Relaxed structures: MnFe2Si

The Si and Mn atoms of MnFe2Si were arranged in different patterns on the sites that they share. All patterns used one cell of 16 atoms with 8 of these sites, and the atoms and the lattice relaxed.

MnFe2Si (Fm-3m), spin-polarized, relaxed in r2SCAN (VASP):
{"group": "Fm-3m", "cell": {"a": 5.551}, "sites": [["Fe", "8c", 0.25, 0.25, 0.25], ["Mn", "4a", 0, 0, 0], ["Si", "4b", 0, 0, 0.5]]}

MnFe2Si (P42/mmc), spin-polarized, relaxed in r2SCAN (VASP):
{"group": "P4_2/mmc", "cell": {"a": 5.583, "c": 5.546}, "sites": [["Fe", "8n", 0.2563, 0.2563, 0.25], ["Mn", "2a", 0, 0, 0], ["Mn", "2d", 0, 0.5, 0.5], ["Si", "2b", 0.5, 0.5, 0], ["Si", "2c", 0, 0.5, 0]]}

MnFe2Si (P42/mmc), spin-polarized, relaxed in PBEsol (VASP):
{"group": "P4_2/mmc", "cell": {"a": 5.539, "c": 5.498}, "sites": [["Fe", "8n", 0.2531, 0.2531, 0.25], ["Mn", "2a", 0, 0, 0], ["Mn", "2d", 0, 0.5, 0.5], ["Si", "2b", 0.5, 0.5, 0], ["Si", "2c", 0, 0.5, 0]]}

MnFe2Si (Pm-3m), spin-polarized, not the ground state, relaxed in r2SCAN (VASP):
{"group": "Pm-3m", "cell": {"a": 5.572}, "sites": [["Fe", "8g", 0.2576, 0.2576, 0.2576], ["Mn", "1a", 0, 0, 0], ["Mn", "3d", 0, 0, 0.5], ["Si", "1b", 0.5, 0.5, 0.5], ["Si", "3c", 0, 0.5, 0.5]]}

MnFe2Si (Pm-3m), spin-polarized, not the ground state, relaxed in PBEsol (VASP):
{"group": "Pm-3m", "cell": {"a": 5.523}, "sites": [["Fe", "8g", 0.2529, 0.2529, 0.2529], ["Mn", "1a", 0, 0, 0], ["Mn", "3d", 0, 0, 0.5], ["Si", "1b", 0.5, 0.5, 0.5], ["Si", "3c", 0, 0.5, 0.5]]}

MnFe2Si (P4/mmm), spin-polarized, relaxed in r2SCAN (VASP):
{"group": "P4/mmm", "cell": {"a": 2.99, "c": 5.273}, "sites": [["Fe", "2h", 0.5, 0.5, 0.2759], ["Mn", "1a", 0, 0, 0], ["Si", "1b", 0, 0, 0.5]]}

MnFe2Si (P4/mmm), spin-polarized, relaxed in PBEsol (VASP):
{"group": "P4/mmm", "cell": {"a": 2.805, "c": 5.371}, "sites": [["Fe", "2h", 0.5, 0.5, 0.2545], ["Mn", "1a", 0, 0, 0], ["Si", "1b", 0, 0, 0.5]]}
